Relaxed structures: SrFePt

In SrFePt, every Fe atom was replaced by Mn, Ni, Cu or Ru. Each began in the structure of SrFePt, and the atoms and the lattice relaxed within its symmetry.

SrRuPt (Imma), held on the lattice of SrFePt, relaxed in PBEsol (VASP):
{"group": "Imma", "cell": {"a": 5.143, "b": 5.676, "c": 7.635}, "sites": [["Pt", "4a", 0, 0, 0], ["Ru", "4c", 0.25, 0.25, 0.25], ["Sr", "4e", 0, 0.25, 0.626]]}
